Relaxed structures: YPtSi2

Superlattices of YPtSi2 and YPtGe2 were built with (001) interfaces. Each has n planes of Si and then n of Ge, and n was varied. Indices refer to the conventional cell of the ordered crystal (Cmcm). Each stands free: its atoms and lattice relaxed, so the two kinds of layer share one in-plane lattice. The two pure crystals are given unstrained, in the same structure.

YPtSi2 (Cmcm), relaxed in PBEsol (GPAW):
{"group": "Cmcm", "cell": {"a": 4.083, "b": 16.808, "c": 4.146}, "sites": [["Pt", "4c", 0, 0.3252, 0.75], ["Si", "4c", 0, 0.2509, 0.25], ["Si", "4c", 0, 0.4658, 0.75], ["Y", "4c", 0, 0.1017, 0.75]]}

YPtSiGe (Amm2), 1 + 1 superlattice, relaxed in PBEsol (GPAW):
{"group": "Amm2", "cell": {"a": 4.244, "b": 4.089, "c": 17.071}, "sites": [["Ge", "2a", 0, 0, 0.4673], ["Ge", "2a", 0, 0, 0.7468], ["Pt", "2a", 0, 0, 0.3252], ["Pt", "2b", 0.5, 0, 0.6725], ["Si", "2b", 0.5, 0, 0.2519], ["Si", "2b", 0.5, 0, 0.5354], ["Y", "2a", 0, 0, 0.1033], ["Y", "2b", 0.5, 0, 0.8976]]}

YPtSiGe (C2/m), 2 + 2 superlattice, relaxed in PBEsol (GPAW):
{"group": "C2/m", "cell": {"a": 17.077, "b": 4.075, "c": 8.509, "beta": 90.04}, "sites": [["Ge", "4i", 0.0321, 0.5, 0.6317], ["Ge", "4i", 0.2448, 0.5, 0.3734], ["Pt", "4i", 0.1731, 0.5, 0.1183], ["Pt", "4i", 0.1739, 0.5, 0.6332], ["Si", "4i", 0.0356, 0.5, 0.1179], ["Si", "4i", 0.2488, 0.5, 0.8782], ["Y", "4i", 0.1017, 0, 0.8761], ["Y", "4i", 0.1041, 0, 0.3733]]}

YPtGe2 (Cmcm), relaxed in PBEsol (GPAW):
{"group": "Cmcm", "cell": {"a": 4.019, "b": 17.584, "c": 4.344}, "sites": [["Ge", "4c", 0, 0.2554, 0.25], ["Ge", "4c", 0, 0.4665, 0.75], ["Pt", "4c", 0, 0.3296, 0.75], ["Y", "4c", 0, 0.103, 0.75]]}
